Crystal record: Zr3TiSe12 (Cm)

Zr3TiSe12 was modelled from ZrSe3 (P21/m) by replacing 25% of the Zr by Ti in an ordered pattern.

We optimised the atoms and lattice with plane-wave HSE06+D3 in VASP, keeping the symmetry. For comparison we relaxed it with r2SCAN+D3(BJ) (VASP) and rev-vdW-DF2 (Quantum ESPRESSO).

Computing times, on virtual CPUs of a shared Intel Xeon server
Method | k-points | One run
HSE06+D3 (VASP) | 2×2×2 | not given
rev-vdW-DF2 (Quantum ESPRESSO) | 5×5×5 | 6.5 min on 16 CPUs
r2SCAN+D3(BJ) (VASP) | 5×5×5 | not given
PBEsol+DMFT (w2dynamics) | 6×6×6 | not given
One run is the wall time to compute the 16-atom cell from scratch, at fixed geometry with those k-points, plus any analysis of its bands, orbitals and charges, which differs between methods. Semilocal runs correct the energies, forces and stresses of HSE06+D3 (VASP) for a coarse k-mesh, and a single run's time leaves them out. DMFT's k-points and times are for primitive cells, which can have fewer atoms, and one run covers its bands and all the iterations of its loop.

HSE06+D3 (VASP): In tests on layered crystals, this functional mostly had a layer's own lattice within 1%, but put the layers 2 to 3% too far apart. The HSE06+D3 k-mesh is coarse, which can put its gap about 0.1 eV off. The density of states is a broadened average over interpolated bands, and can be 20% or more from the value at the Fermi level itself.

The crystal is monoclinic (Cm). Its primitive cell in POSCAR format:
Zr3TiSe12
1.0
-5.3687 3.6975 -0.0072
5.3687 3.6975 0.0072
1.2118 -3.6975 -9.5037
Se Ti Zr
12 1 3
Direct
0.9431 0.9834 0.1765
0.4428 0.4875 0.1803
0.5418 0.5032 0.8173
0.0642 0.0255 0.8173
0.6546 0.2669 0.1715
0.1592 0.7653 0.1745
0.8509 0.2419 0.821
0.3291 0.7202 0.821
0.7874 0.5184 0.5557
0.2817 0.0239 0.5556
0.7294 0.9899 0.4524
0.2125 0.473 0.4524
0.0946 0.31 0.6547
0.5947 0.8099 0.6546
0.407 0.1905 0.3476
0.9071 0.6906 0.3476

Method | Band gap (eV) | Formation energy (eV/atom) | Volume per atom (Å³) | Density of states within 0.4 eV of E_F (states/eV per atom)
HSE06+D3 | 1.05 | n/a | 23.59 | n/a
r2SCAN+D3(BJ) | 0.51 | −1.172 | 23.37 | n/a
rev-vdW-DF2 | 0.00 | −1.029 | 23.32 | 0.15

In HSE06+D3 the valence edge is mainly Se p; the conduction edge is mainly Se p. Dynamical mean-field theory (PBEsol+DMFT in w2dynamics; U = 3.7 eV and J = 0.57 eV on Ti d; a static U of 3 eV on Se p) describes the paramagnet at 600 K. Such results depend on U and J, and a gap is typically 0.6 eV off. The paramagnet is an insulator, whose states are 8% Ti d just below the gap and 54% just above. It has a gap of about 0.6 eV and no large unscreened d moment.

Its HSE06+D3 energy of mixing from ZrSe3 and TiSe3 in the P21/m structure is +8 meV/atom.